Relaxed structures: La3LuBiSb3

Biaxial strain was applied to La3LuBiSb3 in the (001) plane. Positive strain is tensile. Indices refer to the conventional cell of the ordered crystal (Amm2). The atoms and the rest of the lattice relaxed, so that the only stress is the imposed one.

La3LuBiSb3 (Amm2), -0.75% biaxial strain in the (001) plane, relaxed in r2SCAN (VASP):
{"group": "Amm2", "cell": {"a": 4.545, "b": 12.849, "c": 9.195}, "sites": [["Bi", "2b", 0.5, 0, 0.2622], ["La", "2a", 0, 0, 0.9973], ["La", "4e", 0.5, 0.2487, 0.7496], ["Lu", "2a", 0, 0, 0.5036], ["Sb", "2b", 0.5, 0, 0.7377], ["Sb", "4d", 0, 0.2438, 0.5]]}

La3LuBiSb3 (Amm2), -0.75% biaxial strain in the (001) plane, relaxed in PBEsol (VASP):
{"group": "Amm2", "cell": {"a": 4.478, "b": 12.649, "c": 9.049}, "sites": [["Bi", "2b", 0.5, 0, 0.2624], ["La", "2a", 0, 0, 0.9967], ["La", "4e", 0.5, 0.2485, 0.7496], ["Lu", "2a", 0, 0, 0.5042], ["Sb", "2b", 0.5, 0, 0.7377], ["Sb", "4d", 0, 0.2437, 0.4999]]}

La3LuBiSb3 (Amm2), +0.75% biaxial strain in the (001) plane, relaxed in r2SCAN (VASP):
{"group": "Amm2", "cell": {"a": 4.614, "b": 13.043, "c": 9.097}, "sites": [["Bi", "2b", 0.5, 0, 0.2621], ["La", "2a", 0, 0, 0.9973], ["La", "4e", 0.5, 0.2486, 0.7496], ["Lu", "2a", 0, 0, 0.5035], ["Sb", "2b", 0.5, 0, 0.7379], ["Sb", "4d", 0, 0.2438, 0.5]]}

La3LuBiSb3 (Amm2), +0.75% biaxial strain in the (001) plane, relaxed in PBEsol (VASP):
{"group": "Amm2", "cell": {"a": 4.545, "b": 12.841, "c": 8.943}, "sites": [["Bi", "2b", 0.5, 0, 0.2623], ["La", "2a", 0, 0, 0.9967], ["La", "4e", 0.5, 0.2484, 0.7496], ["Lu", "2a", 0, 0, 0.504], ["Sb", "2b", 0.5, 0, 0.7378], ["Sb", "4d", 0, 0.2437, 0.4999]]}

La3LuBiSb3 (Amm2), +1.5% biaxial strain in the (001) plane, relaxed in r2SCAN (VASP):
{"group": "Amm2", "cell": {"a": 4.648, "b": 13.14, "c": 9.049}, "sites": [["Bi", "2b", 0.5, 0, 0.2621], ["La", "2a", 0, 0, 0.9974], ["La", "4e", 0.5, 0.2486, 0.7496], ["Lu", "2a", 0, 0, 0.5035], ["Sb", "2b", 0.5, 0, 0.738], ["Sb", "4d", 0, 0.2438, 0.4999]]}

La3LuBiSb3 (Amm2), +1.5% biaxial strain in the (001) plane, relaxed in PBEsol (VASP):
{"group": "Amm2", "cell": {"a": 4.579, "b": 12.936, "c": 8.892}, "sites": [["Bi", "2b", 0.5, 0, 0.2623], ["La", "2a", 0, 0, 0.9968], ["La", "4e", 0.5, 0.2483, 0.7496], ["Lu", "2a", 0, 0, 0.504], ["Sb", "2b", 0.5, 0, 0.7379], ["Sb", "4d", 0, 0.2438, 0.4999]]}

La3LuBiSb3 (Amm2), +1.5% biaxial strain in the (001) plane, other dimensions held, relaxed in r2SCAN (VASP):
{"group": "Amm2", "cell": {"a": 4.648, "b": 13.14, "c": 9.146}, "sites": [["Bi", "2b", 0.5, 0, 0.262], ["La", "2a", 0, 0, 0.9973], ["La", "4e", 0.5, 0.2486, 0.7496], ["Lu", "2a", 0, 0, 0.5035], ["Sb", "2b", 0.5, 0, 0.7379], ["Sb", "4d", 0, 0.2439, 0.5]]}

La3LuBiSb3 (Amm2), +1.5% biaxial strain in the (001) plane, other dimensions held, relaxed in PBEsol (VASP):
{"group": "Amm2", "cell": {"a": 4.579, "b": 12.936, "c": 8.995}, "sites": [["Bi", "2b", 0.5, 0, 0.2622], ["La", "2a", 0, 0, 0.9968], ["La", "4e", 0.5, 0.2484, 0.7496], ["Lu", "2a", 0, 0, 0.5041], ["Sb", "2b", 0.5, 0, 0.7379], ["Sb", "4d", 0, 0.2438, 0.4999]]}
